Relaxed structures: RuIrSi2

The outermost plane of Ru on both faces of a (110) film of RuIrSi2 was replaced by Co, Ni or Pd. The film has 28 atoms in its cell. They relaxed, at the in-plane lattice that an earlier step gave it.

A (110) film of RuIrSi2, about 15 Å thick, relaxed in PBEsol:
28
Lattice="5.7374 0 0 0 4.2183 0 0 0 25.6526" pbc="T T F"
Si 1.453 2.109 6.426
Si 4.284 2.109 6.426
Ir 0 0 6.707
Ru 2.869 0 6.673
Si 1.489 0 8.585
Si 4.248 0 8.585
Ir 0 2.109 8.711
Ru 2.869 2.109 8.722
Ir 0 0 10.717
Si 1.475 2.109 10.723
Si 4.262 2.109 10.723
Ru 2.869 0 10.772
Si 1.465 0 12.826
Si 4.272 0 12.826
Ir 0 2.109 12.826
Ru 2.869 2.109 12.826
Ir 0 0 14.935
Ru 2.869 0 14.88
Si 1.475 2.109 14.929
Si 4.262 2.109 14.929
Ir 0 2.109 16.941
Ru 2.869 2.109 16.931
Si 1.489 0 17.068
Si 4.248 0 17.068
Ir 0 0 18.945
Ru 2.869 0 18.979
Si 1.453 2.109 19.226
Si 4.284 2.109 19.226

A (110) film of RuIrSi2, about 15 Å thick, relaxed in r2SCAN:
28
Lattice="5.7374 0 0 0 4.2183 0 0 0 25.6526" pbc="T T F"
Si 1.451 2.109 6.404
Si 4.287 2.109 6.404
Ir 0 0 6.694
Ru 2.869 0 6.662
Si 1.49 0 8.571
Si 4.248 0 8.571
Ir 0 2.109 8.702
Ru 2.869 2.109 8.721
Ir 0 0 10.698
Si 1.473 2.109 10.719
Si 4.265 2.109 10.719
Ru 2.869 0 10.771
Si 1.461 0 12.826
Si 4.276 0 12.826
Ir 0 2.109 12.826
Ru 2.869 2.109 12.826
Ru 2.869 0 14.881
Si 1.473 2.109 14.933
Si 4.265 2.109 14.933
Ir 0 0 14.955
Ru 2.869 2.109 16.932
Ir 0 2.109 16.951
Si 1.49 0 17.082
Si 4.248 0 17.082
Ir 0 0 18.959
Ru 2.869 0 18.991
Si 1.451 2.109 19.249
Si 4.287 2.109 19.249

A (110) film of RuIrSi2, about 15 Å thick, with Co for the outermost Ru, relaxed in PBEsol:
28
Lattice="5.7374 0 0 0 4.2183 0 0 0 25.7986" pbc="T T F"
Si 1.495 2.109 6.559
Si 4.242 2.109 6.559
Ir 0 0 6.797
Co 2.869 0 6.864
Si 1.491 0 8.645
Si 4.246 0 8.645
Ir 0 2.109 8.792
Ru 2.869 2.109 8.786
Ir 0 0 10.796
Ru 2.869 0 10.836
Si 1.476 2.109 10.803
Si 4.262 2.109 10.803
Si 1.468 0 12.899
Si 4.269 0 12.899
Ir 0 2.109 12.899
Ru 2.869 2.109 12.899
Ir 0 0 15.003
Ru 2.869 0 14.963
Si 1.476 2.109 14.996
Si 4.262 2.109 14.996
Ir 0 2.109 17.007
Ru 2.869 2.109 17.013
Si 1.491 0 17.154
Si 4.246 0 17.154
Co 2.869 0 18.935
Ir 0 0 19.002
Si 1.495 2.109 19.24
Si 4.242 2.109 19.24

A (110) film of RuIrSi2, about 15 Å thick, with Co for the outermost Ru, relaxed in r2SCAN:
28
Lattice="5.7374 0 0 0 4.2183 0 0 0 25.7986" pbc="T T F"
Si 1.502 2.109 6.541
Si 4.236 2.109 6.541
Ir 0 0 6.778
Co 2.869 0 6.856
Si 1.487 0 8.628
Si 4.25 0 8.628
Ir 0 2.109 8.785
Ru 2.869 2.109 8.782
Ir 0 0 10.782
Ru 2.869 0 10.835
Si 1.474 2.109 10.799
Si 4.264 2.109 10.799
Si 1.465 0 12.899
Si 4.272 0 12.899
Ir 0 2.109 12.899
Ru 2.869 2.109 12.899
Ir 0 0 15.017
Ru 2.869 0 14.964
Si 1.474 2.109 15
Si 4.264 2.109 15
Ir 0 2.109 17.014
Ru 2.869 2.109 17.016
Si 1.487 0 17.171
Si 4.25 0 17.171
Co 2.869 0 18.943
Ir 0 0 19.021
Si 1.502 2.109 19.257
Si 4.236 2.109 19.257

A (110) film of RuIrSi2, about 15 Å thick, with Ni for the outermost Ru, relaxed in PBEsol:
28
Lattice="5.7374 0 0 0 4.2183 0 0 0 25.7986" pbc="T T F"
Si 1.466 2.109 6.533
Si 4.272 2.109 6.533
Ir 0 0 6.831
Ni 2.869 0 6.818
Si 1.5 0 8.649
Si 4.238 0 8.649
Ir 0 2.109 8.785
Ru 2.869 2.109 8.789
Ir 0 0 10.785
Ru 2.869 0 10.845
Si 1.478 2.109 10.801
Si 4.259 2.109 10.801
Si 1.466 0 12.899
Si 4.271 0 12.899
Ir 0 2.109 12.899
Ru 2.869 2.109 12.899
Ir 0 0 15.013
Ru 2.869 0 14.954
Si 1.478 2.109 14.997
Si 4.259 2.109 14.997
Ir 0 2.109 17.014
Ru 2.869 2.109 17.009
Si 1.5 0 17.149
Si 4.238 0 17.149
Ir 0 0 18.968
Ni 2.869 0 18.981
Si 1.466 2.109 19.266
Si 4.272 2.109 19.266

A (110) film of RuIrSi2, about 15 Å thick, with Ni for the outermost Ru, relaxed in r2SCAN:
28
Lattice="5.7374 0 0 0 4.2183 0 0 0 25.7986" pbc="T T F"
Si 1.475 2.109 6.51
Si 4.262 2.109 6.51
Ir 0 0 6.813
Ni 2.869 0 6.798
Si 1.502 0 8.628
Si 4.235 0 8.628
Ir 0 2.109 8.78
Ru 2.869 2.109 8.791
Ir 0 0 10.779
Ru 2.869 0 10.848
Si 1.478 2.109 10.796
Si 4.26 2.109 10.796
Si 1.465 0 12.899
Si 4.273 0 12.899
Ir 0 2.109 12.899
Ru 2.869 2.109 12.899
Ir 0 0 15.02
Ru 2.869 0 14.95
Si 1.478 2.109 15.003
Si 4.26 2.109 15.003
Ir 0 2.109 17.019
Ru 2.869 2.109 17.008
Si 1.502 0 17.171
Si 4.235 0 17.171
Ir 0 0 18.986
Ni 2.869 0 19
Si 1.475 2.109 19.288
Si 4.262 2.109 19.288

A (110) film of RuIrSi2, about 15 Å thick, with Pd for the outermost Ru, relaxed in PBEsol:
28
Lattice="5.7374 0 0 0 4.2183 0 0 0 25.7986" pbc="T T F"
Si 1.377 2.109 6.494
Si 4.36 2.109 6.494
Pd 2.869 0 6.577
Ir 0 0 6.819
Si 1.506 0 8.655
Si 4.231 0 8.655
Ir 0 2.109 8.752
Ru 2.869 2.109 8.788
Ir 0 0 10.751
Ru 2.869 0 10.844
Si 1.476 2.109 10.803
Si 4.261 2.109 10.803
Si 1.46 0 12.899
Si 4.277 0 12.899
Ir 0 2.109 12.899
Ru 2.869 2.109 12.899
Ir 0 0 15.047
Ru 2.869 0 14.955
Si 1.476 2.109 14.996
Si 4.261 2.109 14.996
Ir 0 2.109 17.047
Ru 2.869 2.109 17.01
Si 1.506 0 17.144
Si 4.231 0 17.144
Ir 0 0 18.979
Pd 2.869 0 19.222
Si 1.377 2.109 19.305
Si 4.36 2.109 19.305

A (110) film of RuIrSi2, about 15 Å thick, with Pd for the outermost Ru, relaxed in r2SCAN:
28
Lattice="5.7374 0 0 0 4.2183 0 0 0 25.7986" pbc="T T F"
Pd 2.869 0 6.14
Si 1.442 2.109 6.483
Si 4.295 2.109 6.483
Ir 0 0 6.817
Si 1.612 0 8.497
Si 4.126 0 8.497
Ir 0 2.109 8.845
Ru 2.869 2.109 8.837
Si 1.483 2.109 10.796
Si 4.255 2.109 10.796
Ir 0 0 10.887
Ru 2.869 0 10.884
Si 1.491 0 12.899
Si 4.247 0 12.899
Ir 0 2.109 12.899
Ru 2.869 2.109 12.899
Ir 0 0 14.912
Ru 2.869 0 14.915
Si 1.483 2.109 15.003
Si 4.255 2.109 15.003
Ir 0 2.109 16.954
Ru 2.869 2.109 16.961
Si 1.612 0 17.302
Si 4.126 0 17.302
Ir 0 0 18.981
Si 1.442 2.109 19.315
Si 4.295 2.109 19.315
Pd 2.869 0 19.658
